Relaxed structures: CsRbCd2Sb2

In CsRbCd2Sb2, one Sb atom in 8 was replaced by Ge, Sn or Bi. All runs used one cell of 24 atoms, in which the atoms and the lattice relaxed.

CsRbCd2Sb2 (P-3m1), relaxed in r2SCAN:
{"group": "P-3m1", "cell": {"a": 4.861, "c": 11.479}, "sites": [["Cd", "2d", "1/3", "2/3", 0.2626], ["Cs", "1a", 0, 0, 0], ["Rb", "1b", 0, 0, 0.5], ["Sb", "2d", "1/3", "2/3", 0.7411]]}

CsRbCd2Sb2 (P-3m1), relaxed in PBEsol:
{"group": "P-3m1", "cell": {"a": 4.813, "c": 11.282}, "sites": [["Cd", "2d", "1/3", "2/3", 0.2618], ["Cs", "1a", 0, 0, 0], ["Rb", "1b", 0, 0, 0.5], ["Sb", "2d", "1/3", "2/3", 0.7426]]}

Ge substituting for Sb in CsRbCd2Sb2 (P-3m1), 1 in 8, spin-polarized, relaxed in r2SCAN:
{"group": "P3m1", "cell": {"a": 9.662, "c": 11.48}, "sites": [["Cd", "1a", 0, 0, 0.2627], ["Cd", "1c", "2/3", "1/3", 0.7388], ["Cd", "3d", 0.0002, 0.5001, 0.2622], ["Cd", "3d", 0.1585, 0.3169, 0.7382], ["Cs", "1b", "1/3", "2/3", 0.9976], ["Cs", "3d", 0.3326, 0.1663, 0.9993], ["Ge", "1a", 0, 0, 0.74], ["Rb", "1b", "1/3", "2/3", 0.5027], ["Rb", "3d", 0.334, 0.167, 0.5006], ["Sb", "1c", "2/3", "1/3", 0.2576], ["Sb", "3d", 0.0029, 0.5015, 0.7407], ["Sb", "3d", 0.1666, 0.3333, 0.2593]]}

Ge substituting for Sb in CsRbCd2Sb2 (P-3m1), 1 in 8, spin-polarized, relaxed in PBEsol:
{"group": "P3m1", "cell": {"a": 9.555, "c": 11.326}, "sites": [["Cd", "1a", 0, 0, 0.2625], ["Cd", "1c", "2/3", "1/3", 0.7395], ["Cd", "3d", 0.0001, 0.5001, 0.2622], ["Cd", "3d", 0.158, 0.316, 0.7393], ["Cs", "1b", "1/3", "2/3", 0.9956], ["Cs", "3d", 0.3323, 0.1661, 0.9976], ["Ge", "1a", 0, 0, 0.7423], ["Rb", "1b", "1/3", "2/3", 0.5046], ["Rb", "3d", 0.3329, 0.1665, 0.5023], ["Sb", "1c", "2/3", "1/3", 0.2557], ["Sb", "3d", 0.0034, 0.5017, 0.7417], ["Sb", "3d", 0.1667, 0.3334, 0.2568]]}

Sn substituting for Sb in CsRbCd2Sb2 (P-3m1), 1 in 8, spin-polarized, relaxed in r2SCAN:
{"group": "P3m1", "cell": {"a": 9.733, "c": 11.488}, "sites": [["Cd", "1a", 0, 0, 0.2628], ["Cd", "1c", "2/3", "1/3", 0.7384], ["Cd", "3d", 0.0004, 0.5002, 0.2623], ["Cd", "3d", 0.1652, 0.3304, 0.7382], ["Cs", "1b", "1/3", "2/3", 0.999], ["Cs", "3d", 0.3354, 0.1677, 0.0007], ["Rb", "1b", "1/3", "2/3", 0.5008], ["Rb", "3d", 0.3359, 0.1679, 0.4995], ["Sb", "1c", "2/3", "1/3", 0.2592], ["Sb", "3d", 0.0013, 0.5007, 0.7406], ["Sb", "3d", 0.1666, 0.3333, 0.2587], ["Sn", "1a", 0, 0, 0.7399]]}

Sn substituting for Sb in CsRbCd2Sb2 (P-3m1), 1 in 8, spin-polarized, relaxed in PBEsol:
{"group": "P3m1", "cell": {"a": 9.635, "c": 11.293}, "sites": [["Cd", "1a", 0, 0, 0.2627], ["Cd", "1c", "2/3", "1/3", 0.7392], ["Cd", "3d", 0.0004, 0.5002, 0.2619], ["Cd", "3d", 0.1652, 0.3304, 0.7389], ["Cs", "1b", "1/3", "2/3", 0.999], ["Cs", "3d", 0.335, 0.1675, 0.0006], ["Rb", "1b", "1/3", "2/3", 0.5008], ["Rb", "3d", 0.3357, 0.1678, 0.4997], ["Sb", "1c", "2/3", "1/3", 0.2569], ["Sb", "3d", 0.0014, 0.5007, 0.742], ["Sb", "3d", 0.1667, 0.3333, 0.257], ["Sn", "1a", 0, 0, 0.7412]]}

Bi substituting for Sb in CsRbCd2Sb2 (P-3m1), 1 in 8, relaxed in r2SCAN:
{"group": "P3m1", "cell": {"a": 9.754, "c": 11.486}, "sites": [["Bi", "1a", 0, 0, 0.7465], ["Cd", "1a", 0, 0, 0.2616], ["Cd", "1c", "2/3", "1/3", 0.7365], ["Cd", "3d", 0, 0.5, 0.2625], ["Cd", "3d", 0.1695, 0.339, 0.7371], ["Cs", "1b", "1/3", "2/3", 0.0004], ["Cs", "3d", 0.3356, 0.1678, 0.0008], ["Rb", "1b", "1/3", "2/3", 0.4986], ["Rb", "3d", 0.3329, 0.1664, 0.4997], ["Sb", "1c", "2/3", "1/3", 0.2607], ["Sb", "3d", 0.1667, 0.3334, 0.2586], ["Sb", "3d", 0.5005, 0.0011, 0.7399]]}

Bi substituting for Sb in CsRbCd2Sb2 (P-3m1), 1 in 8, relaxed in PBEsol:
{"group": "P3m1", "cell": {"a": 9.667, "c": 11.297}, "sites": [["Bi", "1a", 0, 0, 0.7477], ["Cd", "1a", 0, 0, 0.2612], ["Cd", "1c", "2/3", "1/3", 0.7371], ["Cd", "3d", 0.0001, 0.5, 0.2619], ["Cd", "3d", 0.1696, 0.3393, 0.7375], ["Cs", "1b", "1/3", "2/3", 0.0006], ["Cs", "3d", 0.3354, 0.1677, 0.001], ["Rb", "1b", "1/3", "2/3", 0.4984], ["Rb", "3d", 0.3332, 0.1666, 0.4994], ["Sb", "1c", "2/3", "1/3", 0.2587], ["Sb", "3d", 0.1667, 0.3333, 0.2572], ["Sb", "3d", 0.5006, 0.0012, 0.7417]]}
